Tetragonal HfTa4Nb5 from first principles

The starting structure is a calculated one from the Alexandria database (agm003647929).

How was it computed?
The geometry is from r2SCAN (our DFT code, 500 eV cutoff) under symmetry constraints. Single-point runs followed with the hybrid HSE06 (our DFT code). Values from PBEsol (our DFT code) and the machine-learned potential PET-OMat-S follow a separate relaxation.

Computing times, on virtual CPUs of a shared AMD EPYC server
Method | k-points | One run
r2SCAN (our DFT code) | 9×9×2 | 61 s on 1 CPU
r2SCAN (VASP) | 9×9×2 | not given
PBEsol (our DFT code) | 9×9×2 | 35 s on 1 CPU
r2SCAN+SOC (our DFT code) | 9×9×2 | 80 s on 2 CPUs
HSE06 (our DFT code) | 9×9×2 | 66 s on 6 CPUs
PET-OMat-S | n/a | under 1 s on 1 CPU
One run is the wall time to compute the 10-atom cell from scratch, at fixed geometry with those k-points, plus any analysis of its bands, orbitals and charges, which differs between methods.

HSE06 tends to make a metal's bands too wide and its moments too large, so a GGA is often nearer to measurement. The density of states is a broadened average over interpolated bands, and can be 20% or more from the value at the Fermi level itself.

Where are the atoms?
The crystal is tetragonal, P4/mmm (No. 123), with a = 3.322 Å, c = 16.717 Å. Its sites are Nb 1d (1/2, 1/2, 1/2), 2h (1/2, 1/2, 0.1113), 2h (1/2, 1/2, 0.3029); Hf 1a (0, 0, 0); Ta 2g (0, 0, 0.2045), 2g (0, 0, 0.4030).

What is known of its stability?
At 0 K, PBEsol finds no imaginary vibration at the zone centre. In r2SCAN it is unstable against its elements.

What does the calculation predict?
Property | r2SCAN | HSE06 | PBEsol | PET-OMat-S
Formation energy (eV/atom) | 0.034 | n/a | 0.027 | 0.028
Volume per atom (Å³) | 18.45 | n/a | 17.95 | 18.64
Bulk modulus (GPa) | n/a | n/a | 180 | 158
Density of states at E_F (states/eV per atom) | 1.41 | 1.18 | 1.47 | n/a
Highest phonon at Γ (cm⁻¹) | n/a | n/a | 198 | 187

It has no band gap in r2SCAN, and the states at the Fermi level are mainly Nb d and Ta d. It has none in HSE06 either.